Relaxed structures: ScZnAlO4

One point defect at a time was put into ScZnAlO4: Al vacancy; Zn vacancy; Zn interstitial. The perfect cell has 28 atoms. Its lattice was held, and the atoms relaxed.

A neutral Al vacancy in ScZnAlO4 (R3m), 28-atom cell, spin-polarized, relaxed in PBEsol:
{"group": "R3m", "cell": {"a": 6.428, "c": 25.225}, "sites": [["Al", "9b", 0.0038, 0.5019, 0.7839], ["O", "3a", 0, 0, 0.1202], ["O", "3a", 0, 0, 0.2983], ["O", "3a", 0, 0, 0.7082], ["O", "3a", 0, 0, 0.8943], ["O", "9b", 0.0084, 0.5042, 0.7098], ["O", "9b", 0.0088, 0.5044, 0.8617], ["O", "9b", 0.0187, 0.5093, 0.2948], ["O", "9b", 0.022, 0.511, 0.1238], ["Sc", "3a", 0, 0, 0.9891], ["Sc", "9b", 0.1681, 0.3363, 0.3396], ["Zn", "3a", 0, 0, 0.223], ["Zn", "9b", 0.0019, 0.5009, 0.2134]]}

A neutral Zn vacancy in ScZnAlO4 (R3m), 28-atom cell, spin-polarized, relaxed in PBEsol:
{"group": "R3m", "cell": {"a": 6.428, "c": 25.225}, "sites": [["Al", "3a", 0, 0, 0.2834], ["Al", "9b", 0.1674, 0.3347, 0.619], ["O", "3a", 0, 0, 0.2105], ["O", "3a", 0, 0, 0.3602], ["O", "3a", 0, 0, 0.6244], ["O", "3a", 0, 0, 0.8039], ["O", "9b", 0.0003, 0.5001, 0.7971], ["O", "9b", 0.0122, 0.5061, 0.2126], ["O", "9b", 0.1679, 0.3359, 0.9504], ["O", "9b", 0.1802, 0.3604, 0.6931], ["Sc", "3a", 0, 0, 0.5028], ["Sc", "9b", 0.0039, 0.502, 0.5048], ["Zn", "9b", 0.1677, 0.3354, 0.0541]]}

A neutral Zn interstitial in ScZnAlO4 (R3m), 28-atom cell, relaxed in PBEsol:
29
Lattice="-3.2141 -5.567 0 -3.2141 5.567 0 0 -3.7113 -8.4083" pbc="T T T"
Sc -1.591 -0.953 -8.267
Sc -3.173 1.786 -8.259
Sc -4.813 -0.988 -8.071
Sc -3.243 -3.792 -7.878
O -3.305 -5.694 -7.192
O -4.919 -2.893 -7.192
O -1.535 -2.802 -7.213
O -3.103 -0.003 -7.23
O -3.207 -3.77 -5.551
O -4.781 -0.969 -5.648
Al -3.17 -5.648 -5.394
Al -4.815 -2.801 -5.392
Al -1.602 -2.844 -5.394
Al -3.202 -0.056 -5.414
O -1.587 -0.997 -5.322
O -3.21 1.812 -5.327
O -3.034 -5.64 -3.606
O -4.745 -2.69 -3.602
O -3.307 -0.114 -3.601
O -1.688 -2.894 -3.519
Zn -1.535 -1.023 -3.132
Zn -3.209 1.869 -3.124
Zn -3.275 -3.811 -2.802
Zn -4.771 -0.962 -2.711
Zn -1.93 0.67 -1.66
O -3.132 -3.729 -0.808
O -4.772 -0.962 -0.811
O -3.269 1.738 -0.661
O -1.681 -1.014 -0.648
